Computed properties of Ge3Bi2Se3Te3 (C2/m)

This crystal was built from Ge3Sb2Se3Te3 (C2/m; itself made from Ge3Sb2Te6 by substitution) by replacing Sb by Bi.

PBE: plane-wave DFT, gave the structure
SevenNet-0: machine-learned potential, relaxed for itself

Computing times, on virtual CPUs of a shared Intel Xeon (Granite Rapids) server
Method | k-points | One run
PBE | 6×6×4 | 3 min on 2 CPUs
r2SCAN | 6×6×4 | 2.1 min on 2 CPUs
SevenNet-0 | n/a | under 1 s on 1 CPU
One run is the wall time to compute the 11-atom cell from scratch, at fixed geometry with those k-points, plus any analysis of its bands, orbitals and charges, which differs between methods.

A machine-learned potential finds that this structure, once disturbed, distorts and gains at least 46 meV per atom.

Monoclinic, C2/m (No. 12), with a = 13.090 Å, b = 6.070 Å, c = 8.534 Å, β = 106.8°
Ge 4i (0.3284, 0, 0.661), 2c (0, 0, 1/2)
Se 4i (0.1721, 0, 0.369), 2d (0, 1/2, 1/2)
Bi 4i (0.3298, 0, 0.181)
Te 4i (0.1574, 0, 0.830), 2b (0, 1/2, 0)

Ge has 4 Se at 2.73 to 3.05 and 2 Te at 2.97 to 3.11 Å; Bi has 2 Se at 2.96 to 2.98 and 4 Te at 3.04 to 3.18 Å.

Formation energy (eV/atom): PBE gives −0.111, SevenNet-0 gives −0.176
Volume per atom (Å³): PBE gives 29.51, SevenNet-0 gives 29.72

It has no band gap in PBE.

At 0 K, SevenNet-0 finds it unstable, with imaginary vibration at the zone centre (down to 124i cm⁻¹).